Relaxed structures: InAl3As4

In InAl3As4, every As atom was replaced by P or Sb. Each began in the structure of InAl3As4, and the atoms and the lattice relaxed within its symmetry.

InAl3As4 (I4/mmm), relaxed in r2SCAN (VASP):
{"group": "I4/mmm", "cell": {"a": 5.393, "c": 10.754}, "sites": [["Al", "2b", 0, 0, 0.5], ["Al", "4d", 0, 0.5, 0.25], ["As", "4c", 0, 0.5, 0], ["As", "4e", 0, 0, 0.2634], ["In", "2a", 0, 0, 0]]}

InAl3P4 (I4/mmm), relaxed in r2SCAN (VASP):
{"group": "I4/mmm", "cell": {"a": 5.176, "c": 10.347}, "sites": [["Al", "2b", 0, 0, 0.5], ["Al", "4d", 0, 0.5, 0.25], ["In", "2a", 0, 0, 0], ["P", "4c", 0, 0.5, 0], ["P", "4e", 0, 0, 0.2641]]}

InAl3Sb4 (I4/mmm), unstable to distortion according to a learned potential, relaxed in r2SCAN (VASP):
{"group": "I4/mmm", "cell": {"a": 5.83, "c": 11.672}, "sites": [["Al", "2b", 0, 0, 0.5], ["Al", "4d", 0, 0.5, 0.25], ["In", "2a", 0, 0, 0], ["Sb", "4c", 0, 0.5, 0], ["Sb", "4e", 0, 0, 0.2608]]}

InAl3Sb4 (I4/mmm), unstable to distortion according to a learned potential, relaxed in PBEsol (VASP):
{"group": "I4/mmm", "cell": {"a": 5.791, "c": 11.593}, "sites": [["Al", "2b", 0, 0, 0.5], ["Al", "4d", 0, 0.5, 0.25], ["In", "2a", 0, 0, 0], ["Sb", "4c", 0, 0.5, 0], ["Sb", "4e", 0, 0, 0.2598]]}

InAl3P4 (I4/mmm), held on the lattice of InAl3As4, relaxed in r2SCAN (VASP):
{"group": "I4/mmm", "cell": {"a": 5.393, "c": 10.754}, "sites": [["Al", "2b", 0, 0, 0.5], ["Al", "4d", 0, 0.5, 0.25], ["In", "2a", 0, 0, 0], ["P", "4c", 0, 0.5, 0], ["P", "4e", 0, 0, 0.2668]]}

InAl3P4 (I4/mmm), held on the lattice of InAl3As4, relaxed in PBEsol (VASP):
{"group": "I4/mmm", "cell": {"a": 5.376, "c": 10.731}, "sites": [["Al", "2b", 0, 0, 0.5], ["Al", "4d", 0, 0.5, 0.25], ["In", "2a", 0, 0, 0], ["P", "4c", 0, 0.5, 0], ["P", "4e", 0, 0, 0.2655]]}
